Cd3Zn4S7 (R3m)

This crystal was derived from Cd3Zn4Te7 (R3m; itself made from ZnTe by substitution) by replacing Te by S.

The geometry is from r2SCAN (our DFT code, 500 eV cutoff) under symmetry constraints. Single-point runs followed with the hybrid HSE06 (our DFT code).

Computing times, on virtual CPUs of a shared AMD EPYC server
Method | k-points | One run
r2SCAN (our DFT code) | 7×7×7 | 2.7 min on 2 CPUs
HSE06 (our DFT code) | 4×4×4 | 1.8 min on 4 CPUs
DD-r2SCANH (our DFT code) | 4×4×4 | 74 s on 6 CPUs
One run is the wall time to compute the 14-atom cell from scratch, at fixed geometry with those k-points, plus any analysis of its bands, orbitals and charges, which differs between methods. One run of DD-r2SCANH (our DFT code) leaves out the run for its permittivity.

The formation energy's elemental references include the S8 molecule. For the thermal conductivity, force constants were fitted to randomly displaced supercells, with k-meshes of their own, for the phonons' Boltzmann equation with three-phonon, four-phonon and isotope scattering. The crystal is perfect, ordered and at its 0 K volume, and conduction and scattering by electrons are left out. With r2SCAN or PBEsol, half of about 90 measured crystals came within a fifth and nine in ten within a factor of 2, not counting the softest and most anharmonic, for which no value is given. A random alloy can conduct several times less than an ordered one, and tens of times less if its masses differ widely. A learned potential lacks long-range dipole forces, and is typically 10 to 25% from DFT.

Band gap (eV): r2SCAN gives 1.82, HSE06 gives 2.43
Formation energy (eV/atom): r2SCAN gives −0.891
Volume per atom (Å³): r2SCAN gives 21.95
Mean lattice thermal conductivity at 300 K (W/(m K)): r2SCAN gives 7.14

In r2SCAN the gap is direct; the valence edge is mainly S p; the conduction edge is mainly Zn s, Cd s and S s. Local-orbital LDA in the program CP2K disagrees on the band gap, giving 1.16 eV.

At 0 K, r2SCAN finds no imaginary vibration at the zone centre.

The crystal is trigonal (R3m). Its primitive cell in fractional coordinates:
a, b, c = 3.94, 3.94, 22.968 Å; α, β, γ = 94.92°, 94.92°, 60°
Zn 0.6455 0.6455 0.9365
Zn 0.4973 0.4973 0.492
Zn 0.7862 0.7862 0.3587
Zn 0.3566 0.3566 0.0697
Cd 0.9313 0.9313 0.794
Cd 0.2128 0.2128 0.6384
Cd 0.0721 0.0721 0.2163
S 0.9682 0.9682 0.9047
S 0.2495 0.2495 0.7486
S 0.5312 0.5312 0.5936
S 0.8202 0.8202 0.4607
S 0.109 0.109 0.327
S 0.3904 0.3904 0.1713
S 0.6795 0.6795 0.0384